Relaxed structures: HfZrO4

One point defect at a time was put into HfZrO4: O vacancy (next to 1 Hf and 2 Zr); Zr vacancy. The perfect cell has 36 atoms. Its lattice was held, and the atoms relaxed.

A neutral O vacancy (next to 1 Hf and 2 Zr) in HfZrO4 (P21/c), 36-atom cell, relaxed in PBEsol (VASP):
35
Lattice="-2.2347 4.832 5.3588 -5.8072 -4.832 -0.0025 3.5725 -4.832 5.3613" pbc="T T T"
O -4.135 -3.896 0.82
O -2.782 -1.492 1.864
O 0.099 -0.93 1.859
Zr -4.053 -4.806 2.705
Hf -1.113 -2.421 2.668
Zr -4.072 -0.088 2.698
O -2.369 -3.858 3.506
O 0.545 -3.356 3.484
O -2.351 0.939 3.472
O -1.003 -6.282 4.529
O -6.795 -1.496 4.506
O -1.022 -1.479 4.519
O -3.94 -5.733 4.561
O -3.888 -0.92 4.6
Hf -2.184 0.033 5.327
Zr -5.124 2.407 5.344
Hf -2.243 -4.817 5.354
Zr -5.12 -2.394 5.387
Zr 0.646 -2.433 5.368
O -0.575 -3.915 6.185
O -3.443 -3.354 6.2
O 2.354 -3.373 6.171
O -0.533 0.944 6.17
O -3.428 1.479 6.177
O -2.179 -5.799 7.18
O 0.786 -1.494 7.23
O -2.122 -0.937 7.191
O -5.024 -1.471 7.265
Hf -3.342 -2.394 8.04
Hf 2.433 -2.442 8.026
Zr -0.443 -0.004 8.041
O -1.688 -3.365 8.847
O -4.559 -3.882 8.87
O -0.309 -0.938 9.911
Hf -4.456 -4.825 10.709

A neutral Zr vacancy in HfZrO4 (P21/c), 36-atom cell, spin-polarized, relaxed in PBEsol (VASP):
35
Lattice="-2.2347 4.832 5.3588 -5.8072 -4.832 -0.0025 3.5725 -4.832 5.3613" pbc="T T T"
O -4.179 -3.926 0.756
O 0.106 -0.855 1.912
O -2.871 -1.657 2.118
Zr -3.965 -4.664 2.601
Hf -1.083 -2.35 2.637
Zr -4.01 -0.047 2.66
Hf -1.137 2.4 2.695
O -2.27 -3.853 3.541
O 0.555 -3.373 3.513
O -5.253 -3.297 3.522
O -2.307 0.877 3.468
O -1.194 -6.113 4.361
O -3.925 -5.718 4.55
O -6.889 -1.484 4.524
O -0.961 -1.473 4.55
O -3.968 -0.874 4.609
Zr 0.708 -2.41 5.335
Hf -2.227 -0.078 5.32
Hf -2.291 -4.776 5.419
Hf 3.555 -4.824 5.367
Zr -5.213 -2.355 5.419
O -0.559 -3.911 6.171
O -3.543 -3.334 6.167
O 2.361 -3.342 6.201
O -0.61 0.927 6.205
O -3.071 1.477 6.284
O -2.17 -5.794 7.203
O -2.162 -1.038 7.168
O 0.764 -1.5 7.251
O -5.069 -1.445 7.257
Hf -3.394 -2.455 8.101
Zr -0.563 -0.143 8.161
O -1.74 -3.419 8.647
O -4.635 -3.906 8.853
O -0.331 -0.89 9.99
